Relaxed structures: Sr2CaSnTe2Se2

Shear strain was applied to Sr2CaSnTe2Se2 between [001] and [010]. The strain is the decrease of the right angle between them, in hundredths of a radian. Indices refer to the conventional cell of the ordered crystal (P2/m). Only the atoms relaxed in the strained cells.

Sr2CaSnTe2Se2 (P2/m), +1.2% shear strain between [001] and [010], relaxed in r2SCAN:
{"group": "P-1", "cell": {"a": 4.5, "b": 7.792, "c": 7.824, "alpha": 70.44, "beta": 89.31, "gamma": 89.77}, "sites": [["Ca", "1e", 0.5, 0.5, 0], ["Se", "2i", 0.4997, 0.7425, 0.25], ["Sn", "1g", 0, 0.5, 0.5], ["Sr", "1a", 0, 0, 0], ["Sr", "1f", 0.5, 0, 0.5], ["Te", "2i", 0.0001, 0.2632, 0.2442]]}

Sr2CaSnTe2Se2 (P2/m), +1.2% shear strain between [001] and [010], relaxed in PBEsol:
{"group": "P-1", "cell": {"a": 4.438, "b": 7.692, "c": 7.726, "alpha": 70.4, "beta": 89.31, "gamma": 89.77}, "sites": [["Ca", "1e", 0.5, 0.5, 0], ["Se", "2i", 0.5, 0.7416, 0.2507], ["Sn", "1g", 0, 0.5, 0.5], ["Sr", "1a", 0, 0, 0], ["Sr", "1f", 0.5, 0, 0.5], ["Te", "2i", 0, 0.2633, 0.2441]]}

Sr2CaSnTe2Se2 (P2/m), +2.4% shear strain between [001] and [010], relaxed in r2SCAN:
{"group": "P-1", "cell": {"a": 4.5, "b": 7.793, "c": 7.824, "alpha": 70.44, "beta": 88.62, "gamma": 89.54}, "sites": [["Ca", "1e", 0.5, 0.5, 0], ["Se", "2i", 0.4994, 0.7426, 0.25], ["Sn", "1g", 0, 0.5, 0.5], ["Sr", "1a", 0, 0, 0], ["Sr", "1f", 0.5, 0, 0.5], ["Te", "2i", 0.0001, 0.2632, 0.2442]]}

Sr2CaSnTe2Se2 (P2/m), +2.4% shear strain between [001] and [010], relaxed in PBEsol:
{"group": "P-1", "cell": {"a": 4.438, "b": 7.692, "c": 7.726, "alpha": 70.4, "beta": 88.62, "gamma": 89.54}, "sites": [["Ca", "1e", 0.5, 0.5, 0], ["Se", "2i", 0.4999, 0.7416, 0.2507], ["Sn", "1g", 0, 0.5, 0.5], ["Sr", "1a", 0, 0, 0], ["Sr", "1f", 0.5, 0, 0.5], ["Te", "2i", 0.0001, 0.2633, 0.2441]]}

Sr2CaSnTe2Se2 (P2/m), +3.6% shear strain between [001] and [010], relaxed in r2SCAN:
{"group": "P-1", "cell": {"a": 4.501, "b": 7.793, "c": 7.825, "alpha": 70.43, "beta": 87.94, "gamma": 89.31}, "sites": [["Ca", "1e", 0.5, 0.5, 0], ["Se", "2i", 0.4991, 0.7426, 0.25], ["Sn", "1g", 0, 0.5, 0.5], ["Sr", "1a", 0, 0, 0], ["Sr", "1f", 0.5, 0, 0.5], ["Te", "2i", 0.0002, 0.2632, 0.2442]]}

Sr2CaSnTe2Se2 (P2/m), +3.6% shear strain between [001] and [010], relaxed in PBEsol:
{"group": "P-1", "cell": {"a": 4.438, "b": 7.692, "c": 7.727, "alpha": 70.4, "beta": 87.94, "gamma": 89.31}, "sites": [["Ca", "1e", 0.5, 0.5, 0], ["Se", "2i", 0.4999, 0.7417, 0.2507], ["Sn", "1g", 0, 0.5, 0.5], ["Sr", "1a", 0, 0, 0], ["Sr", "1f", 0.5, 0, 0.5], ["Te", "2i", 0.0001, 0.2633, 0.2441]]}
